Relaxed structures: Zr2Ni3CuGa2

Films of Zr2Ni3CuGa2 with (11-20) faces were cut to different thicknesses. Each has the bulk's composition, and bare surfaces. The in-plane lattice was held at the bulk's, and all atoms relaxed.

Zr2Ni3CuGa2 (P3m1), relaxed in PBEsol:
{"group": "P3m1", "cell": {"a": 4.081, "c": 7.952}, "sites": [["Cu", "1b", "1/3", "2/3", 0.8287], ["Ga", "1c", "2/3", "1/3", 0.2446], ["Ga", "1c", "2/3", "1/3", 0.7264], ["Ni", "1a", 0, 0, 0.3271], ["Ni", "1a", 0, 0, 0.6614], ["Ni", "1b", "1/3", "2/3", 0.1542], ["Zr", "1a", 0, 0, 0.9999], ["Zr", "1b", "1/3", "2/3", 0.4879]]}

The (11-20) surface of Zr2Ni3CuGa2 (P3m1), 4.1 Å film, relaxed in r2SCAN:
16
Lattice="8.0309 0 0 0 7.0923 0 0 0 15.0407" pbc="T T F"
Cu 1.35 1.194 6.345
Ni 5.414 3.54 6.53
Ga 2.056 5.84 6.514
Ga 6.121 5.941 6.464
Ni 6.814 1.239 6.558
Ni 2.752 3.486 6.57
Zr 0.037 3.594 6.691
Zr 4.124 1.171 6.761
Zr 0.037 0.048 8.35
Zr 4.124 4.717 8.279
Ga 2.056 2.294 8.527
Ni 6.814 4.785 8.482
Ni 2.752 7.032 8.471
Ni 5.414 7.086 8.51
Ga 6.121 2.395 8.577
Cu 1.35 4.74 8.695

The (11-20) surface of Zr2Ni3CuGa2 (P3m1), 4.1 Å film, relaxed in PBEsol:
16
Lattice="7.9497 0 0 0 7.0687 0 0 0 15.0407" pbc="T T F"
Cu 1.339 1.205 6.337
Ni 6.734 1.242 6.549
Ni 5.36 3.514 6.526
Ga 2.045 5.829 6.5
Ga 6.059 5.917 6.452
Ni 2.723 3.467 6.55
Zr 0.043 3.583 6.714
Zr 4.076 1.161 6.77
Zr 0.043 0.049 8.326
Zr 4.076 4.695 8.271
Ga 2.045 2.295 8.541
Ni 6.734 4.777 8.492
Ni 2.723 7.002 8.49
Ni 5.36 7.048 8.514
Ga 6.059 2.383 8.588
Cu 1.339 4.739 8.703

The (11-20) surface of Zr2Ni3CuGa2 (P3m1), 6.1 Å film, relaxed in r2SCAN:
24
Lattice="8.0309 0 0 0 7.0923 0 0 0 17.0813" pbc="T T F"
Ga 2.2 5.886 6.405
Ga 6.091 5.922 6.444
Cu 1.348 1.176 6.456
Zr 4.107 1.167 6.618
Ni 6.813 1.175 6.599
Ni 2.727 3.532 6.592
Zr 0.006 3.569 6.551
Ni 5.382 3.571 6.604
Zr 0.005 0.033 8.541
Ga 2.097 2.342 8.541
Ga 6.112 2.375 8.541
Zr 4.111 4.688 8.541
Cu 1.381 4.768 8.541
Ni 6.818 4.759 8.541
Ni 2.744 7.069 8.541
Ni 5.39 7.077 8.541
Zr 4.107 1.167 10.463
Ni 6.813 1.175 10.482
Ni 2.727 3.532 10.489
Zr 0.006 3.569 10.53
Ni 5.382 3.571 10.477
Cu 1.348 1.176 10.626
Ga 6.091 5.922 10.637
Ga 2.2 5.886 10.677

The (11-20) surface of Zr2Ni3CuGa2 (P3m1), 6.1 Å film, relaxed in PBEsol:
24
Lattice="7.9497 0 0 0 7.0687 0 0 0 17.0813" pbc="T T F"
Ga 2.171 5.868 6.402
Ga 6.032 5.901 6.442
Cu 1.331 1.176 6.456
Zr 4.066 1.165 6.629
Ni 6.743 1.176 6.6
Ni 2.706 3.516 6.592
Zr 0.009 3.562 6.558
Ni 5.321 3.553 6.604
Zr 0.016 0.026 8.541
Ga 2.065 2.332 8.541
Ga 6.053 2.369 8.541
Cu 1.366 4.75 8.541
Zr 4.068 4.677 8.541
Ni 6.748 4.742 8.541
Ni 2.721 7.044 8.541
Ni 5.34 7.05 8.541
Zr 4.066 1.165 10.452
Ni 6.743 1.176 10.481
Ni 2.706 3.516 10.489
Zr 0.009 3.562 10.523
Ni 5.321 3.553 10.477
Cu 1.331 1.176 10.625
Ga 6.032 5.901 10.64
Ga 2.171 5.868 10.679

The (11-20) surface of Zr2Ni3CuGa2 (P3m1), 8.2 Å film, relaxed in r2SCAN:
32
Lattice="8.0309 0 0 0 7.0923 0 0 0 19.122" pbc="T T F"
Ga 2.189 5.878 6.429
Cu 1.356 1.181 6.46
Ga 6.065 5.926 6.464
Zr 4.11 1.198 6.639
Ni 6.803 1.188 6.592
Ni 2.721 3.54 6.591
Zr 0.003 3.575 6.557
Ni 5.398 3.568 6.602
Zr 0.008 0.01 8.477
Ga 2.14 2.351 8.535
Zr 4.111 4.694 8.513
Ni 6.811 4.735 8.538
Ni 2.737 7.076 8.527
Ga 6.118 2.366 8.551
Cu 1.37 4.731 8.562
Ni 5.398 7.086 8.554
Zr 4.111 1.148 10.609
Cu 1.37 1.185 10.56
Ni 6.811 1.189 10.584
Ni 2.737 3.53 10.595
Ni 5.398 3.54 10.568
Zr 0.008 3.556 10.645
Ga 2.14 5.897 10.587
Ga 6.118 5.912 10.571
Ni 5.398 0.021 12.52
Zr 4.11 4.744 12.483
Ni 6.803 4.734 12.53
Ni 2.721 7.086 12.531
Zr 0.003 0.029 12.565
Ga 2.189 2.331 12.693
Ga 6.065 2.38 12.658
Cu 1.356 4.728 12.662

The (11-20) surface of Zr2Ni3CuGa2 (P3m1), 8.2 Å film, relaxed in PBEsol:
32
Lattice="7.9497 0 0 0 7.0687 0 0 0 19.122" pbc="T T F"
Ga 2.171 5.863 6.434
Cu 1.341 1.18 6.458
Ga 6.002 5.904 6.467
Zr 4.069 1.199 6.65
Ni 6.73 1.186 6.595
Ni 2.7 3.524 6.593
Ni 5.342 3.55 6.609
Zr 0.01 3.56 6.569
Zr 0.016 0.01 8.477
Ga 2.101 2.342 8.538
Zr 4.066 4.678 8.518
Ni 6.741 4.719 8.541
Ni 2.716 7.054 8.533
Ga 6.06 2.358 8.558
Cu 1.35 4.715 8.562
Ni 5.341 7.062 8.556
Zr 4.066 1.143 10.604
Cu 1.35 1.181 10.56
Ni 6.741 1.185 10.581
Zr 0.016 3.545 10.645
Ni 2.716 3.519 10.589
Ni 5.341 3.528 10.566
Ga 2.101 5.877 10.584
Ga 6.06 5.892 10.564
Ni 5.342 0.016 12.513
Zr 4.069 4.734 12.472
Ni 6.73 4.721 12.527
Ni 2.7 7.059 12.529
Zr 0.01 0.026 12.553
Ga 2.171 2.329 12.688
Ga 6.002 2.37 12.655
Cu 1.341 4.715 12.664

The (11-20) surface of Zr2Ni3CuGa2 (P3m1), 10.2 Å film, relaxed in r2SCAN:
40
Lattice="8.0309 0 0 0 7.0923 0 0 0 21.1627" pbc="T T F"
Ga 2.209 5.882 6.414
Cu 1.355 1.184 6.459
Zr 0.001 3.576 6.527
Ga 6.046 5.937 6.462
Zr 4.111 1.207 6.627
Ni 6.806 1.19 6.597
Ni 2.717 3.536 6.583
Ni 5.394 3.574 6.604
Zr 0.007 0.006 8.483
Ga 2.129 2.344 8.539
Cu 1.375 4.741 8.539
Zr 4.111 4.693 8.527
Ni 6.808 4.749 8.524
Ni 2.742 7.069 8.522
Ga 6.12 2.367 8.553
Ni 5.397 7.081 8.56
Cu 1.366 1.148 10.581
Zr 4.103 1.201 10.581
Ni 6.794 1.167 10.581
Zr 0.007 3.526 10.581
Ni 2.715 3.546 10.581
Ni 5.405 3.545 10.581
Ga 2.182 5.906 10.581
Ga 6.111 5.899 10.581
Ga 2.129 2.344 12.624
Ga 6.12 2.367 12.609
Cu 1.375 4.741 12.624
Zr 4.111 4.693 12.635
Ni 6.808 4.749 12.638
Ni 2.742 7.069 12.641
Ni 5.397 7.081 12.603
Zr 0.007 0.006 12.68
Zr 4.111 1.207 14.535
Ni 6.806 1.19 14.566
Ni 2.717 3.536 14.58
Zr 0.001 3.576 14.635
Ni 5.394 3.574 14.558
Cu 1.355 1.184 14.703
Ga 2.209 5.882 14.748
Ga 6.046 5.937 14.701

The (11-20) surface of Zr2Ni3CuGa2 (P3m1), 10.2 Å film, relaxed in PBEsol:
40
Lattice="7.9497 0 0 0 7.0687 0 0 0 21.1627" pbc="T T F"
Ga 2.187 5.867 6.425
Cu 1.341 1.184 6.464
Zr 0.007 3.561 6.544
Ga 5.984 5.915 6.468
Zr 4.072 1.206 6.644
Ni 6.735 1.189 6.601
Ni 2.698 3.52 6.59
Ni 5.335 3.557 6.614
Zr 0.014 0.005 8.486
Ga 2.091 2.335 8.547
Cu 1.356 4.725 8.542
Zr 4.067 4.678 8.536
Ni 6.738 4.734 8.529
Ni 2.722 7.047 8.53
Ga 6.061 2.359 8.564
Ni 5.341 7.057 8.567
Cu 1.344 1.143 10.581
Zr 4.059 1.193 10.581
Ni 6.729 1.161 10.581
Zr 0.013 3.52 10.581
Ni 2.698 3.533 10.581
Ni 5.345 3.536 10.581
Ga 2.148 5.885 10.581
Ga 6.057 5.88 10.581
Ga 2.091 2.335 12.616
Ga 6.061 2.359 12.598
Cu 1.356 4.725 12.62
Zr 4.067 4.678 12.626
Ni 6.738 4.734 12.634
Ni 2.722 7.047 12.632
Ni 5.341 7.057 12.596
Zr 0.014 0.005 12.677
Zr 4.072 1.206 14.519
Ni 5.335 3.557 14.549
Ni 6.735 1.189 14.561
Ni 2.698 3.52 14.573
Zr 0.007 3.561 14.619
Cu 1.341 1.184 14.699
Ga 2.187 5.867 14.738
Ga 5.984 5.915 14.694
